Relaxed structures: UCoAs2

In UCoAs2, every Co atom was replaced by Ni, Cu or Pd. Each began in the structure of UCoAs2, and the atoms and the lattice relaxed within its symmetry.

UNiAs2 (P4/nmm), spin-polarized, not the ground state, relaxed in PBEsol:
{"group": "P4/nmm", "origin": 2, "cell": {"a": 3.903, "c": 8.944}, "sites": [["As", "2a", 0.25, 0.75, 0], ["As", "2c", 0.25, 0.25, 0.341], ["Ni", "2b", 0.25, 0.75, 0.5], ["U", "2c", 0.25, 0.25, 0.7529]]}

UCuAs2 (P4/nmm), spin-polarized, relaxed in PBEsol:
{"group": "P4/nmm", "origin": 2, "cell": {"a": 3.905, "c": 9.324}, "sites": [["As", "2a", 0.25, 0.75, 0], ["As", "2c", 0.25, 0.25, 0.3325], ["Cu", "2b", 0.25, 0.75, 0.5], ["U", "2c", 0.25, 0.25, 0.7642]]}
